Crystal record: Sc2TiGeN (P4/mmm)

Sc2TiGeN was modelled from Sc2TiSnN (P4/mmm) by replacing Sn by Ge.

Our DFT code relaxed the cell in r2SCAN, with our DFT code's soft PAW datasets, plane waves to 500 eV, Gaussian smearing of 0.1 eV. That geometry also served for the hybrid HSE06 (our DFT code). A copy was also relaxed with PBEsol (our DFT code).

Computing times, on virtual CPUs of a shared AMD EPYC server
Method | k-points | One run
r2SCAN (our DFT code) | 8×8×9 | 30 s on 1 CPU
r2SCAN (VASP) | 8×8×9 | not given
PBEsol (our DFT code) | 8×8×9 | 23 s on 1 CPU
r2SCAN (our DFT code, second run) | 8×8×9 | 21 s on 1 CPU
HSE06 (our DFT code) | 7×7×7 | 48 s on 2 CPUs
PBEsol+DMFT (w2dynamics) | 12×10×10 | not given
One run is the wall time to compute the 5-atom cell from scratch, at fixed geometry with those k-points, plus any analysis of its bands, orbitals and charges, which differs between methods. DMFT's k-points and times are for primitive cells, which can have fewer atoms, and one run covers its bands and all the iterations of its loop.

A machine-learned potential finds that this structure, once disturbed, distorts and gains at least 33 meV per atom. HSE06 tends to make a metal's bands too wide and its moments too large, so a GGA is often nearer to measurement. The density of states is a broadened average over interpolated bands, and can be 20% or more from the value at the Fermi level itself. A review of the runs doubts the formation energy and density of states from r2SCAN (our DFT code), r2SCAN (our DFT code, second run) and HSE06 (our DFT code), as a missing or small moment may come from starting with too little spin, or none.

Property | r2SCAN | HSE06 | PBEsol
Formation energy (eV/atom) | −1.192 | n/a | −1.189
Volume per atom (Å³) | 15.55 | n/a | 15.17
Bulk modulus (GPa) | n/a | n/a | 137
Density of states at E_F (states/eV per atom) | 0.84 | 0.71 | 0.83
Shear modulus (GPa) | n/a | n/a | 76

It has no band gap in r2SCAN, and the states at the Fermi level are mainly Ti d and Sc d. It has none in HSE06 either. Dynamical mean-field theory (PBEsol+DMFT in w2dynamics; U = 4.6 eV and J = 0.57 eV on Ti d; a static U of 6 eV on N p) describes the paramagnet at 600 K. Such results depend on U and J, and some true Mott insulators stay metals. The paramagnet is a Fermi liquid. It has a mass enhancement of 1.4 and no large unscreened d moment.

At 0 K, PBEsol finds no imaginary vibration at the zone centre, though the machine-learned potential PET-OMat-S finds it unstable, with imaginary vibration in a supercell of 40 atoms (down to 106i cm⁻¹).

The crystal is tetragonal (P4/mmm). Its primitive cell in JSON:
{"lattice_angstrom": [[4.3881, 0.0, 0.0], [0.0, 4.3881, 0.0], [0.0, 0.0, 4.0367]], "species": ["N", "Sc", "Sc", "Ti", "Ge"], "fractional": [[0.0, 0.0, 0.5], [0.0, 0.5, 0.5], [0.5, 0.0, 0.5], [0.0, 0.0, 0.0], [0.5, 0.5, 0.0]]}